Lu4Ni7Ge6 (Im-3m)

The starting structure is that of Lu4Ru7Ge6 (Im-3m), with Ru replaced by Ni.

Method
VASP relaxed the atoms and the lattice in PBE, with PBE PAW potentials (Ni_pv, Ge_d, Lu_3), a 520 eV cutoff, Gaussian smearing of 0.1 eV and 5×5×5 k-points along the computed cell's own vectors. The spins are collinear and spin–orbit coupling is left out, so no moment has an orbital part. An atom's moment is the part within a sphere round it, so the atoms' moments needn't add up to the cell's.

Computing times, on virtual CPUs of a shared server
Method | k-points | Work | Runs | Total CPU time
PBE (VASP) | 5×5×5 | 1 cell of 17 atoms, relaxed | 4 | 2.2 h
A total includes any relaxation, mostly from another method's geometry, and further runs for band edges, spin states, other properties or references, whose cells and meshes can differ.

The PBE formation energy is against the pure elements, each relaxed by the same method, and has no fitted corrections. In a test on known compounds, such values lay typically 0.05 eV per atom from measured enthalpies, and over 0.18 in one case of ten. It doesn't show whether the crystal is stable against other compounds.

Results
Net spin moment of the 17-atom cell: PBE gives 0.00 μB
Formation energy: PBE gives −0.666 eV/atom
Volume: PBE gives 15.53 Å³ per atom

In PBE the state given has no atom with a moment of 0.1 μB or more, and no gap or one of under 0.1 eV. Its spins started with sizes of 1.5 μB on Ni. The crystal was first relaxed from a start with parallel spins, and two other patterns of signs were then tried at that geometry. Both ended with much the same moments as the first. An order that wasn't tried may lie lower. The relaxation kept the symmetry of the atoms and their starting spins. Any distortions of under 0.02 Å were then averaged out.

Structure
The crystal is cubic, Im-3m (No. 229), with a = 8.082 Å. These and the sites are of the conventional cell, and the computed one has 17 atoms.

Element | Site | Position | Spin moment in PBE (μB)
Ni | 2a | 0, 0, 0 | 0.00
Ni | 12d | 0, 1/4, 1/2 | 0.00
Ge | 12e | 0, 0, 0.3228 | 0.00
Lu | 8c | 1/4, 1/4, 1/4 | 0.00